Relaxed structures: MoSe2

In strained MoSe2, one Mo atom in 8 was replaced by Nb or Ta. All runs used one cell of 24 atoms, in which the atoms and the lattice normal to the strained plane relaxed.

Nb substituting for Mo in MoSe2 (P63/mmc), under +3.6% of biaxial strain in the (0001) plane, 1 in 8, spin-polarized, relaxed in rev-vdW-DF2 (VASP):
{"group": "P-6m2", "cell": {"a": 6.792, "c": 12.763}, "sites": [["Mo", "1c", "1/3", "2/3", 0], ["Mo", "3j", 0.3334, 0.1667, 0], ["Mo", "3k", 0.5007, 0.0014, 0.5], ["Nb", "1b", 0, 0, 0.5], ["Se", "2g", 0, 0, 0.1288], ["Se", "2h", "1/3", "2/3", 0.3719], ["Se", "6n", 0, 0.5, 0.1288], ["Se", "6n", 0.3376, 0.1688, 0.3696]]}

Ta substituting for Mo in MoSe2 (P63/mmc), under +3.6% of biaxial strain in the (0001) plane, 1 in 8, spin-polarized, relaxed in rev-vdW-DF2 (VASP):
{"group": "P-6m2", "cell": {"a": 6.792, "c": 12.774}, "sites": [["Mo", "1c", "1/3", "2/3", 0], ["Mo", "3j", 0.3334, 0.1667, 0], ["Mo", "3k", 0.5, 0, 0.5], ["Se", "2g", 0, 0, 0.1287], ["Se", "2h", "1/3", "2/3", 0.3716], ["Se", "6n", 0, 0.5, 0.1287], ["Se", "6n", 0.3371, 0.1685, 0.3699], ["Ta", "1b", 0, 0, 0.5]]}
